Relaxed structures: SrHg

In SrHg, every Hg atom was replaced by Mg, Cd or Tl. Each began in the structure of SrHg, and the atoms and the lattice relaxed within its symmetry.

SrHg (Pm-3m), relaxed in PBEsol+D3(BJ) (GPAW):
{"group": "Pm-3m", "cell": {"a": 3.857}, "sites": [["Hg", "1a", 0, 0, 0], ["Sr", "1b", 0.5, 0.5, 0.5]]}

SrHg (Pm-3m), relaxed in PBE+D3 (CP2K):
{"group": "Pm-3m", "cell": {"a": 3.966}, "sites": [["Hg", "1a", 0, 0, 0], ["Sr", "1b", 0.5, 0.5, 0.5]]}

SrMg (Pm-3m), relaxed in PBE (VASP):
{"group": "Pm-3m", "cell": {"a": 4.186}, "sites": [["Mg", "1a", 0, 0, 0], ["Sr", "1b", 0.5, 0.5, 0.5]]}

SrMg (Pm-3m), relaxed in PBEsol+D3(BJ) (GPAW):
{"group": "Pm-3m", "cell": {"a": 4.054}, "sites": [["Mg", "1a", 0, 0, 0], ["Sr", "1b", 0.5, 0.5, 0.5]]}

SrMg (Pm-3m), relaxed in PBE+D3 (CP2K):
{"group": "Pm-3m", "cell": {"a": 4.183}, "sites": [["Mg", "1a", 0, 0, 0], ["Sr", "1b", 0.5, 0.5, 0.5]]}

SrCd (Pm-3m), relaxed in PBEsol+D3(BJ) (GPAW):
{"group": "Pm-3m", "cell": {"a": 3.896}, "sites": [["Cd", "1a", 0, 0, 0], ["Sr", "1b", 0.5, 0.5, 0.5]]}

SrTl (Pm-3m), relaxed in PBEsol+D3(BJ) (GPAW):
{"group": "Pm-3m", "cell": {"a": 3.94}, "sites": [["Sr", "1b", 0.5, 0.5, 0.5], ["Tl", "1a", 0, 0, 0]]}

SrTl (Pm-3m), relaxed in PBE+D3 (CP2K):
{"group": "Pm-3m", "cell": {"a": 4.084}, "sites": [["Sr", "1b", 0.5, 0.5, 0.5], ["Tl", "1a", 0, 0, 0]]}

SrMg (Pm-3m), held on the lattice of SrHg, relaxed in PBE (VASP):
{"group": "Pm-3m", "cell": {"a": 4.019}, "sites": [["Mg", "1a", 0, 0, 0], ["Sr", "1b", 0.5, 0.5, 0.5]]}

SrMg (Pm-3m), held on the lattice of SrHg, relaxed in PBE+D3 (CP2K):
{"group": "Pm-3m", "cell": {"a": 3.966}, "sites": [["Mg", "1a", 0, 0, 0], ["Sr", "1b", 0.5, 0.5, 0.5]]}
